LiVOsPb (F-43m)

LiVOsPb was modelled from LiVOsSi (F-43m) by replacing Si by Pb.

Structure relaxed by r2SCAN in the program VASP. Also run on that structure: the hybrid HSE06 (VASP).

Computing times, on virtual CPUs of a shared Intel Xeon server
Method | k-points | One run
r2SCAN (VASP) | 8×8×8 | not given
SCAN (GPAW) | 8×8×8 | 73 s on 2 CPUs
MS-PBEl (VASP) | 8×8×8 | not given
PBE0 (VASP) | 5×5×5 | not given
HSE06 (VASP) | 4×4×4 | not given
RPA@r2SCAN (VASP) | n/a | not given
One run is the wall time to compute the 4-atom cell from scratch, at fixed geometry with those k-points, plus any analysis of its bands, orbitals and charges, which differs between methods. Semilocal runs correct the energies, forces and stresses of HSE06 (VASP) for a coarse k-mesh, and a single run's time leaves them out. The RPA's time for a cell covers about twenty starts of its program, on the primitive cell and several k-meshes, which count as one run.

Spin-orbit coupling is left out of the properties listed below, though the crystal holds Os and Pb. For the thermal conductivity, force constants were fitted to randomly displaced supercells, with k-meshes of their own, for the phonons' Boltzmann equation with three-phonon, four-phonon and isotope scattering. The crystal is perfect, ordered and at its 0 K volume, and conduction and scattering by electrons are left out. With r2SCAN or PBEsol, half of about 90 measured crystals came within a fifth and nine in ten within a factor of 2, not counting the softest and most anharmonic, for which no value is given. Heat that tunnels between modes is added, by Wigner's formula. Where no program gave Born charges under r2SCAN, PBEsol's were used, which in eleven tests changed a value by up to 4%. Where vibrations are sensitive to thermal motion, as here, PBEsol has typically come out a sixth too low. The HSE06 k-mesh is coarse, which can put its gap about 0.05 eV off.

The crystal is cubic (F-43m). Its primitive cell in POSCAR format:
LiVOsPb
1.0
0 3.1423 3.1423
3.1423 0 3.1423
3.1423 3.1423 0
Li Pb V Os
1 1 1 1
Direct
0 0 0
0.25 0.25 0.25
0.75 0.75 0.75
0.5 0.5 0.5

Band gap (eV): r2SCAN gives 0.42, HSE06 gives 0.74
Formation energy (eV/atom): r2SCAN gives 0.077
Volume per atom (Å³): r2SCAN gives 15.51
Mean lattice thermal conductivity at 300 K (W/(m K)): r2SCAN gives 3.41

In r2SCAN the gap is indirect; the valence edge is mainly Os d and V d; the conduction edge is mainly V d. In GPAW, PBEsol gives a mean lattice thermal conductivity at 300 K of 2.92 W/(m K) (while in VASP it gives 3.24 W/(m K)). PBE0 typically makes a semiconductor's gap 0.5 eV too wide. The hybrid PBE0 in the program VASP disagrees on the band gap, giving 1.39 eV. Local-orbital vdW-DF-cx in the program SIESTA disagrees on the formation energy, giving 0.232 eV/atom.

At 0 K, PBEsol in the program VASP finds no imaginary vibration at the zone centre, though the machine-learned potential PET-MAD-S 1.6 finds it unstable against strain. In r2SCAN it is unstable against its elements. The RPA's numerical error is about 5 meV per atom in a crystal with a clear gap and 15 in one without, or at times three times that, so it doesn't resolve smaller differences. In RPA@r2SCAN (VASP), at the r2SCAN geometry, this crystal's formation energy from the elements is 0.100 eV/atom.